Relaxed structures: Ba2HfSe4

In Ba2HfSe4, one Hf atom in 4 was replaced by Zr, Lu or Ta. All runs used one cell of 28 atoms, in which the atoms and the lattice relaxed.

Ba2HfSe4 (P21/m), relaxed in r2SCAN+rVV10:
{"group": "P2_1/m", "cell": {"a": 7.369, "b": 7.199, "c": 9.174, "beta": 108.82}, "sites": [["Ba", "2e", 0.2123, 0.75, 0.0485], ["Ba", "2e", 0.2751, 0.75, 0.5696], ["Hf", "2e", 0.2253, 0.25, 0.7981], ["Se", "2e", 0.4022, 0.25, 0.0797], ["Se", "2e", 0.4268, 0.25, 0.626], ["Se", "4f", 0.0066, 0.0112, 0.2663]]}

Zr substituting for Hf in Ba2HfSe4 (P21/m), 1 in 4, relaxed in r2SCAN:
28
Lattice="4.5446 0 8.7079 -7.4736 7.3003 0.0048 -7.4736 -7.3003 0.0048" pbc="T T T"
Ba -6.041 -1.825 0.427
Ba -6.026 5.475 0.435
Se -12.13 1.838 0.7
Se -4.657 1.812 0.695
Zr -2.311 -1.825 1.739
Hf -9.774 -1.825 1.756
Se -8.249 -3.714 2.306
Se -8.249 0.064 2.306
Se -0.76 0.07 2.296
Se -8.233 3.58 2.301
Se -4.297 5.475 3.249
Se -4.322 -1.825 3.253
Ba -10.773 1.822 3.771
Ba -3.299 1.828 3.766
Ba 0.368 -1.825 4.941
Ba -7.11 -1.825 4.961
Se -6.103 -5.469 5.473
Se -6.103 1.819 5.473
Se -2.154 -3.587 6.409
Se -9.627 -0.061 6.428
Se -2.154 -0.063 6.409
Se -2.153 3.711 6.423
Hf -8.099 1.829 6.971
Hf -0.626 1.821 6.967
Se -5.736 -1.825 8.027
Se 1.722 -1.825 7.99
Ba -4.37 -5.469 8.285
Ba -4.37 1.819 8.285

Zr substituting for Hf in Ba2HfSe4 (P21/m), 1 in 4, relaxed in PBEsol:
28
Lattice="4.4202 0 8.6073 -7.3219 7.1001 0.0323 -7.3219 -7.1001 0.0323" pbc="T T T"
Ba -5.915 -1.775 0.446
Ba -5.9 5.325 0.453
Se -4.589 1.761 0.723
Se -11.911 1.789 0.755
Zr -2.25 -1.775 1.737
Hf -9.561 -1.775 1.782
Se -8.037 -3.648 2.336
Se -8.037 0.098 2.336
Se -0.702 0.101 2.297
Se -8.024 3.449 2.329
Se -4.238 -1.775 3.261
Se -4.216 5.325 3.258
Ba -3.248 1.776 3.736
Ba -10.57 1.774 3.769
Ba -6.981 -1.775 4.945
Ba 0.343 -1.775 4.897
Se -6.005 -5.319 5.419
Se -6.005 1.769 5.419
Se -2.187 -3.453 6.334
Se -2.187 -0.097 6.334
Se -2.185 3.644 6.348
Se -9.507 -0.094 6.38
Hf -7.981 1.779 6.928
Hf -0.659 1.771 6.896
Se 1.681 -1.775 7.892
Se -5.625 -1.775 7.954
Ba -4.316 -5.32 8.221
Ba -4.316 1.77 8.221

Zr substituting for Hf in Ba2HfSe4 (P21/m), 1 in 4, relaxed in r2SCAN+rVV10:
28
Lattice="4.4607 0 8.6682 -7.3839 7.1955 0.03 -7.3839 -7.1955 0.03" pbc="T T T"
Ba -5.964 -1.799 0.445
Ba -5.95 5.397 0.452
Se -12.023 1.815 0.742
Se -4.639 1.783 0.712
Hf -9.638 -1.799 1.796
Zr -2.265 -1.799 1.753
Se -8.117 -3.679 2.347
Se -8.117 0.082 2.347
Se -0.717 0.088 2.312
Se -8.101 3.51 2.342
Se -4.266 -1.799 3.277
Se -4.241 5.397 3.27
Ba -10.673 1.797 3.787
Ba -3.289 1.8 3.757
Ba 0.363 -1.799 4.936
Ba -7.026 -1.799 4.981
Se -6.064 -5.389 5.463
Se -6.064 1.792 5.463
Se -2.191 -3.516 6.378
Se -9.574 -0.078 6.423
Se -2.191 -0.082 6.378
Se -2.19 3.676 6.393
Hf -0.666 1.795 6.938
Hf -8.05 1.803 6.968
Se -5.659 -1.799 8.021
Se 1.712 -1.799 7.957
Ba -4.35 -5.391 8.278
Ba -4.35 1.793 8.278

Lu substituting for Hf in Ba2HfSe4 (P21/m), 1 in 4, relaxed in r2SCAN:
28
Lattice="4.5973 0 8.8087 -7.573 7.0435 0.0116 -7.573 -7.0435 0.0116" pbc="T T T"
Ba -6.072 -1.761 0.457
Ba -6.079 5.283 0.485
Se -4.692 1.729 0.705
Se -12.265 1.793 0.717
Lu -2.438 -1.761 1.701
Hf -9.919 -1.761 1.781
Se -8.331 -3.621 2.348
Se -8.331 0.099 2.348
Se -0.683 0.1 2.329
Se -8.256 3.422 2.341
Se -4.463 -1.761 3.342
Se -4.316 5.283 3.292
Ba -3.401 1.685 3.853
Ba -10.974 1.837 3.865
Ba -7.17 -1.761 5.049
Ba 0.388 -1.761 4.991
Se -6.226 -5.244 5.543
Se -6.226 1.722 5.543
Se -2.212 -3.437 6.502
Se -9.749 -0.077 6.528
Se -2.212 -0.085 6.502
Se -2.176 3.599 6.517
Hf -0.631 1.741 7.07
Hf -8.204 1.781 7.082
Se 1.686 -1.761 7.956
Se -5.817 -1.761 8.158
Ba -4.457 -5.332 8.32
Ba -4.457 1.81 8.32

Lu substituting for Hf in Ba2HfSe4 (P21/m), 1 in 4, relaxed in PBEsol:
28
Lattice="4.4745 0 8.7086 -7.4297 6.8347 0.0422 -7.4297 -6.8347 0.0422" pbc="T T T"
Ba -5.968 -1.709 0.488
Ba -5.965 5.126 0.513
Se -4.607 1.676 0.747
Se -12.036 1.741 0.789
Lu -2.405 -1.709 1.685
Hf -9.731 -1.709 1.808
Se -0.65 0.13 2.315
Se -8.133 -3.547 2.381
Se -8.133 0.129 2.381
Se -8.079 3.287 2.357
Se -4.245 5.126 3.312
Se -4.386 -1.709 3.359
Ba -3.347 1.645 3.832
Ba -10.777 1.773 3.874
Ba 0.348 -1.709 4.928
Ba -7.06 -1.709 5.034
Se -6.134 -5.093 5.486
Se -6.134 1.676 5.486
Se -2.242 -3.303 6.435
Se -2.242 -0.114 6.435
Se -9.627 -0.102 6.495
Se -2.198 3.519 6.453
Hf -0.647 1.681 7.012
Hf -8.077 1.737 7.054
Se 1.619 -1.709 7.847
Se -5.725 -1.709 8.084
Ba -4.403 -5.162 8.256
Ba -4.403 1.745 8.256

Lu substituting for Hf in Ba2HfSe4 (P21/m), 1 in 4, relaxed in r2SCAN+rVV10:
28
Lattice="4.5143 0 8.7623 -7.4842 6.9538 0.0365 -7.4842 -6.9538 0.0365" pbc="T T T"
Ba -6.006 -1.738 0.478
Ba -6.012 5.215 0.499
Se -4.659 1.71 0.727
Se -12.144 1.767 0.764
Lu -2.405 -1.738 1.711
Hf -9.795 -1.738 1.814
Se -0.652 0.113 2.337
Se -8.205 -3.588 2.384
Se -8.205 0.111 2.384
Se -8.136 3.363 2.373
Se -4.268 5.215 3.312
Se -4.411 -1.738 3.364
Ba -3.384 1.673 3.844
Ba -10.868 1.804 3.881
Ba 0.373 -1.738 4.973
Ba -7.098 -1.738 5.062
Se -6.181 -5.182 5.527
Se -6.181 1.706 5.527
Se -2.241 -3.379 6.472
Se -9.689 -0.088 6.518
Se -2.241 -0.098 6.472
Se -2.205 3.564 6.482
Hf -0.66 1.717 7.041
Hf -8.144 1.76 7.077
Se 1.671 -1.738 7.917
Se -5.75 -1.738 8.139
Ba -4.431 -5.261 8.307
Ba -4.431 1.784 8.307

Ta substituting for Hf in Ba2HfSe4 (P21/m), 1 in 4, spin-polarized, relaxed in r2SCAN:
28
Lattice="4.5054 0 8.6969 -7.4224 7.2797 0.0117 -7.4224 -7.2797 0.0117" pbc="T T T"
Ba -6.026 5.46 0.44
Ba -5.88 -1.82 0.477
Se -4.642 1.782 0.704
Se -12.064 1.858 0.716
Ta -2.357 -1.82 1.714
Hf -9.693 -1.82 1.754
Se -8.165 -3.706 2.308
Se -0.858 0.029 2.277
Se -8.165 0.066 2.308
Se -8.281 3.611 2.288
Se -4.269 5.46 3.241
Se -4.197 -1.82 3.326
Ba -10.697 1.807 3.77
Ba -3.275 1.833 3.759
Ba 0.338 -1.82 4.928
Ba -7.055 -1.82 4.957
Se -6.072 -5.496 5.464
Se -6.072 1.856 5.464
Se -2.16 -3.564 6.422
Se -9.574 -0.064 6.419
Se -2.16 -0.076 6.422
Se -2.152 3.704 6.407
Hf -8.06 1.83 6.971
Hf -0.638 1.81 6.959
Se -5.731 -1.82 8.02
Se 1.847 -1.82 7.996
Ba -4.348 -5.448 8.287
Ba -4.348 1.808 8.287

Ta substituting for Hf in Ba2HfSe4 (P21/m), 1 in 4, spin-polarized, relaxed in PBEsol:
28
Lattice="4.4444 0 8.5677 -7.3173 7.0547 0.0092 -7.3173 -7.0547 0.0092" pbc="T T T"
Ba -5.865 5.291 0.443
Ba -5.809 -1.764 0.474
Se -11.918 1.771 0.731
Se -4.601 1.756 0.722
Hf -9.528 -1.764 1.721
Ta -2.244 -1.764 1.72
Se -7.996 -3.632 2.276
Se -7.996 0.105 2.276
Se -0.768 0.064 2.262
Se -8.085 3.463 2.271
Se -4.181 5.291 3.24
Se -4.112 -1.764 3.258
Ba -10.551 1.728 3.712
Ba -3.234 1.8 3.703
Ba -6.955 -1.764 4.876
Ba 0.364 -1.764 4.891
Se -6.013 -5.336 5.334
Se -6.013 1.809 5.334
Se -2.187 -3.419 6.305
Se -9.499 -0.105 6.312
Se -2.187 -0.108 6.305
Se -2.182 3.632 6.303
Hf -7.98 1.769 6.862
Hf -0.663 1.758 6.852
Se -5.607 -1.764 7.855
Se 1.79 -1.764 7.906
Ba -4.322 -5.27 8.131
Ba -4.322 1.742 8.131

Ta substituting for Hf in Ba2HfSe4 (P21/m), 1 in 4, spin-polarized, relaxed in r2SCAN+rVV10:
28
Lattice="4.4172 0 8.6544 -7.3296 7.1812 0.0389 -7.3296 -7.1812 0.0389" pbc="T T T"
Ba -5.795 -1.795 0.501
Ba -5.949 5.386 0.454
Se -4.618 1.767 0.723
Se -11.948 1.823 0.762
Ta -2.313 -1.795 1.729
Hf -9.556 -1.795 1.793
Se -8.031 -3.673 2.349
Se -0.824 0.049 2.291
Se -8.031 0.083 2.349
Se -8.154 3.542 2.33
Se -4.217 5.386 3.259
Se -4.139 -1.795 3.353
Ba -10.593 1.78 3.79
Ba -3.264 1.81 3.751
Ba 0.333 -1.795 4.93
Ba -6.966 -1.795 4.975
Se -6.03 -5.425 5.452
Se -6.03 1.834 5.452
Se -2.196 -3.499 6.395
Se -9.518 -0.081 6.412
Se -2.196 -0.092 6.395
Se -2.188 3.671 6.373
Hf -0.678 1.787 6.93
Hf -8.008 1.803 6.969
Se -5.659 -1.795 8.012
Se 1.831 -1.795 7.961
Ba -4.326 -5.371 8.279
Ba -4.326 1.781 8.279
